Nb2WMo2S10 (Cm)

The starting structure is that of MoS2 (R3m), with 1/5 of the Mo replaced by W and 2/5 of the Mo replaced by Nb in one ordered arrangement.

How was it computed?
We optimised the atoms and lattice with plane-wave r2SCAN+D3(BJ) in our DFT code, keeping the symmetry. We then ran the hybrid HSE06+D3(BJ) (our DFT code) on the result. For comparison we relaxed it with rVV10 (our DFT code).

Computing times, on virtual CPUs of a shared AMD EPYC server
Method | k-points | One run
r2SCAN+D3(BJ) (our DFT code) | 10×10×10 | 2.1 min on 16 CPUs
r2SCAN+D3(BJ) (VASP) | 10×10×10 | not given
rVV10 (our DFT code) | 10×10×10 | 2.6 min on 8 CPUs
OFR2 (VASP) | 10×10×10 | not given
r2SCAN+D3(BJ)-ATM (our DFT code) | 10×10×10 | 2 min on 6 CPUs
HSEsol (our DFT code) | 10×10×10 | 5.3 min on 16 CPUs
HSE06+D3(BJ) (our DFT code) | 10×10×10 | 4.9 min on 16 CPUs
One run is the wall time to compute the 15-atom cell from scratch, at fixed geometry with those k-points, plus any analysis of its bands, orbitals and charges, which differs between methods.

The formation energy's elemental references include the S8 molecule. HSE06+D3(BJ) tends to make a metal's bands too wide and its moments too large, so a GGA is often nearer to measurement. The density of states is a broadened average over interpolated bands, and can be 20% or more from the value at the Fermi level itself.

Where are the atoms?
data_Nb2WMo2S10
_symmetry_space_group_name_H-M 'Cm'
_symmetry_Int_Tables_number 8
_cell_length_a 12.194
_cell_length_b 3.247
_cell_length_c 14.441
_cell_angle_alpha 90
_cell_angle_beta 105.78
_cell_angle_gamma 90
loop_
_atom_site_label
_atom_site_fract_x
_atom_site_fract_y
_atom_site_fract_z
S1 0.1853 0 0.1171
S2 0.9478 0 0.1506
S3 0.7846 0 0.3121
S4 0.5434 0 0.3466
S5 0.3849 0 0.5175
S6 0.1489 0 0.5517
S7 0.9865 0 0.7146
S8 0.7454 0 0.7494
S9 0.5873 0 0.9207
S10 0.3505 0 0.9546
Nb1 0.1976 0 0.3971
Nb2 0.3993 0 0.7989
Mo1 0.5986 0 0.1984
Mo2 0.8002 0 0.6012
W1 0.0017 0 0.0037

What does the calculation predict?
Property | Method and value
Formation energy (eV/atom) | r2SCAN+D3(BJ) gives −1.137, rVV10 gives −1.034
Volume per atom (Å³) | r2SCAN+D3(BJ) gives 18.34, rVV10 gives 18.99
Density of states within 0.4 eV of E_F (states/eV per atom) | r2SCAN+D3(BJ) gives 0.35, HSE06+D3(BJ) gives 0.24, rVV10 gives 0.41

It has no band gap in r2SCAN+D3(BJ), and the states at the Fermi level are mainly Nb d, Mo d and S p. It has none in HSEsol or HSE06+D3(BJ) either.